Relaxed structures: Pd2NiTe2

Films of Pd2NiTe2 were cut with (010) or (110) faces. Each has the bulk's composition, and bare surfaces. The in-plane lattice was held at the bulk's, and all atoms relaxed.

The (110) surface of Pd2NiTe2 (Ibam), 10.9 Å film, relaxed in r2SCAN:
20
Lattice="5.1302 0 0 -2.5651 6.546 0 0 0 23.601" pbc="T T F"
Pd 2.565 3.813 6.731
Te 0 3.044 6.886
Pd 0 5.54 7.822
Te 2.565 5.62 8.572
Ni -1.286 3.438 9.138
Ni 1.286 3.438 9.138
Te 2.565 1.302 9.344
Pd 0 1.308 10.459
Te 0 4.22 11.114
Pd 2.565 3.36 11.74
Pd 2.565 0.498 11.861
Te 2.565 6.183 12.487
Pd 0 2.55 13.142
Te 2.565 2.555 14.257
Ni 1.286 0.42 14.463
Ni 3.844 0.42 14.463
Te 0 4.783 15.029
Pd 2.565 4.864 15.779
Te 0 0.814 16.715
Pd 2.565 0.045 16.87

The (110) surface of Pd2NiTe2 (Ibam), 10.9 Å film, relaxed in PBEsol:
20
Lattice="5.0947 0 0 -2.5473 6.4458 0 0 0 23.601" pbc="T T F"
Pd 2.547 3.731 6.822
Te 0 2.925 6.964
Pd 0 5.414 7.861
Te 2.547 5.563 8.633
Ni -1.276 3.385 9.189
Ni 1.276 3.385 9.189
Te 2.547 1.259 9.359
Pd 0 1.293 10.486
Te 0 4.206 11.135
Pd 2.547 3.302 11.725
Pd 2.547 0.496 11.876
Te 2.547 6.038 12.466
Pd 0 2.505 13.115
Te 2.547 2.54 14.242
Ni 1.276 0.414 14.412
Ni 3.818 0.414 14.412
Te 0 4.681 14.968
Pd 2.547 4.83 15.74
Te 0 0.874 16.637
Pd 2.547 0.068 16.779
